Crystal record: BaAu2B2 (I4/mmm)

BaAu2B2 was modelled from BaRh2B2 (I4/mmm) by replacing Rh by Au.

Structure relaxed by r2SCAN in our DFT code. Relaxed separately: PBEsol (our DFT code).

Computing times, on virtual CPUs of a shared AMD EPYC server
Method | k-points | One run
r2SCAN (our DFT code) | 10×10×10 | 64 s on 1 CPU
PBEsol (our DFT code) | 10×10×10 | 29 s on 1 CPU
OFR2 (VASP) | 10×10×10 | not given
MS2 (GPAW) | 10×10×10 | not given
HSE06 (our DFT code) | 8×8×8 | 30 s on 6 CPUs
One run is the wall time to compute the 5-atom cell from scratch, at fixed geometry with those k-points, plus any analysis of its bands, orbitals and charges, which differs between methods.

The plasma energy is the unscreened one, from the bands' slopes on the Fermi surface, which was sampled on a fine grid of its own, and not on the k-mesh. It is not the plasmon's energy, which is shifted by transitions between bands. Among metals that have been measured, Drude fits to optical data mostly come within 10% of such values for simple and noble metals. They are up to about 40% lower for transition metals and their compounds, and lower still for strongly correlated ones. The mean over directions is a root mean square, and can be far from the value in any one direction: here the values in the basal plane and along c differ by a factor of up to 1.6. Spin-orbit coupling can matter with Au: in tests on metals with 5d elements, it lowered the plasma energy by 5% typically and 17% at most. The product ρλ of resistivity and mean free path follows from the Fermi surface alone, which was sampled on a fine grid of its own, and not on the k-mesh. It assumes one mean free path λ for all electrons, and gives neither ρ nor λ by itself. The smaller it is, the less resistivity a thin film's or wire's surfaces add. As a guide to real films it is rough: among metals that have been measured, fits to resistivity against thickness match it for some, and are larger for most, at times tenfold. The mean over directions is a harmonic one, and can be far from the value in any one direction: here the values in the basal plane and along c differ by a factor of up to 1.9. Spin-orbit coupling can matter with Au: in tests on W and Pt, it raised ρλ by 10 to 25%.

Property | r2SCAN | PBEsol
Formation energy (eV/atom) | 0.228 | 0.241
Volume per atom (Å³) | 19.73 | 19.08
Drude plasma energy (mean over directions), in eV | 5.44 | 5.39
Resistivity times mean free path, ρλ (mean over directions), in 10⁻¹⁶ Ω m² | 14.2 | 13.6

It has no band gap in r2SCAN. It has none in HSE06 either.

At 0 K, PBEsol in the program VASP finds no imaginary vibration at the zone centre, though the machine-learned potential MACE-MPA-0 finds a vibration that is very soft or unstable. In r2SCAN it is unstable against its elements.

The crystal is tetragonal (I4/mmm). Its primitive cell in fractional coordinates:
a, b, c = 4.156, 4.156, 6.423 Å; α, β, γ = 108.87°, 71.13°, 90°
B 0.3284 0.6716 0.3433
B 0.6716 0.3284 0.6567
Au 0.75 0.75 0.5
Au 0.25 0.25 0.5
Ba 0 0 0